Relaxed structures: GaP

In GaP, a fraction x of the Ga atoms was replaced by Al. Every composition used one cell of 12 atoms with 6 of these sites, and the atoms and the lattice relaxed.

AlGa2P3 (Cmc21), relaxed in PBE (VASP):
{"group": "Cmc2_1", "cell": {"a": 11.648, "b": 6.723, "c": 6.391}, "sites": [["Al", "4a", 0, 0.3337, 0.5005], ["Ga", "8b", 0.1667, 0.1666, 0.9999], ["P", "4a", 0, 0.3335, 0.1268], ["P", "8b", 0.1664, 0.167, 0.6255]]}

AlGa2P3 (Cmc21), relaxed in PBEsol (GPAW):
{"group": "Cmc2_1", "cell": {"a": 11.598, "b": 6.694, "c": 6.364}, "sites": [["Al", "4a", 0, 0.3338, 0.5005], ["Ga", "8b", 0.1667, 0.1666, 0.9998], ["P", "4a", 0, 0.334, 0.1273], ["P", "8b", 0.1662, 0.1673, 0.6253]]}

Al2GaP3 (Cmc21), relaxed in PBE (VASP):
{"group": "Cmc2_1", "cell": {"a": 11.655, "b": 6.727, "c": 6.387}, "sites": [["Al", "8b", 0.1668, 0.1665, 0.4994], ["Ga", "4a", 0, 0.3335, 0.0006], ["P", "4a", 0, 0.3327, 0.3754], ["P", "8b", 0.1668, 0.1666, 0.8736]]}

Al2GaP3 (Cmc21), relaxed in PBEsol (GPAW):
{"group": "Cmc2_1", "cell": {"a": 11.597, "b": 6.693, "c": 6.356}, "sites": [["Al", "8b", 0.1669, 0.1664, 0.4994], ["Ga", "4a", 0, 0.3334, 0.0007], ["P", "4a", 0, 0.3322, 0.3758], ["P", "8b", 0.1671, 0.1664, 0.8733]]}

Al5GaP6 (P31m), relaxed in PBE (VASP):
{"group": "P31m", "cell": {"a": 6.73, "c": 6.383}, "sites": [["Al", "2b", "1/3", "2/3", 0.9996], ["Al", "3c", 0, 0.6664, 0.4994], ["Ga", "1a", 0, 0, 0.0007], ["P", "1a", 0, 0, 0.3759], ["P", "2b", "1/3", "2/3", 0.374], ["P", "3c", 0, 0.6662, 0.874]]}

Al5GaP6 (P31m), relaxed in PBEsol (GPAW):
{"group": "P31m", "cell": {"a": 6.695, "c": 6.351}, "sites": [["Al", "2b", "1/3", "2/3", 0.9997], ["Al", "3c", 0, 0.6663, 0.4994], ["Ga", "1a", 0, 0, 0.0009], ["P", "1a", 0, 0, 0.3765], ["P", "2b", "1/3", "2/3", 0.3739], ["P", "3c", 0, 0.6658, 0.8738]]}
